Relaxed structures: LiRuN

One point defect at a time was put into strained LiRuN: N vacancy; Li-on-Ru antisite. The perfect cell has 24 atoms. Its lattice was held, and the atoms relaxed.

LiRuN (P63mc), under +1.6% of biaxial strain in the (0001) plane (on the ordered crystal's own axes), relaxed in PBEsol (Quantum ESPRESSO):
{"group": "P6_3mc", "cell": {"a": 3.212, "c": 8.441}, "sites": [["Li", "2b", "1/3", "2/3", 0.7455], ["N", "2b", "1/3", "2/3", 0.4293], ["Ru", "2a", 0, 0, 0.4805]]}

A neutral N vacancy in LiRuN (P63mc), under +1.6% of biaxial strain in the (0001) plane (on the ordered crystal's own axes), 24-atom cell, relaxed in PBEsol (Quantum ESPRESSO):
{"group": "P3m1", "cell": {"a": 6.425, "c": 8.441}, "sites": [["Li", "1a", 0, 0, 0.2575], ["Li", "1c", "2/3", "1/3", 0.7474], ["Li", "3d", 0.1675, 0.3351, 0.7655], ["Li", "3d", 0.5028, 0.0055, 0.2622], ["N", "1c", "2/3", "1/3", 0.0854], ["N", "3d", 0.1664, 0.3327, 0.0712], ["N", "3d", 0.5009, 0.0017, 0.5445], ["Ru", "1b", "1/3", "2/3", 0.0242], ["Ru", "1b", "1/3", "2/3", 0.5207], ["Ru", "3d", 0.3216, 0.1608, 0.5185], ["Ru", "3d", 0.3359, 0.168, 0.022]]}

A neutral Li-on-Ru antisite in LiRuN (P63mc), under +1.6% of biaxial strain in the (0001) plane (on the ordered crystal's own axes), 24-atom cell, relaxed in PBEsol (Quantum ESPRESSO):
{"group": "P3m1", "cell": {"a": 6.425, "c": 8.441}, "sites": [["Li", "1a", 0, 0, 0.5152], ["Li", "1b", "1/3", "2/3", 0.7581], ["Li", "1c", "2/3", "1/3", 0.2538], ["Li", "3d", 0.1849, 0.3698, 0.2511], ["Li", "3d", 0.3101, 0.155, 0.7518], ["N", "1b", "1/3", "2/3", 0.0828], ["N", "1c", "2/3", "1/3", 0.5007], ["N", "3d", 0.175, 0.35, 0.595], ["N", "3d", 0.3358, 0.1679, 0.069], ["Ru", "1a", 0, 0, 0.0305], ["Ru", "3d", 0.0003, 0.5002, 0.0185], ["Ru", "3d", 0.0088, 0.5044, 0.52]]}
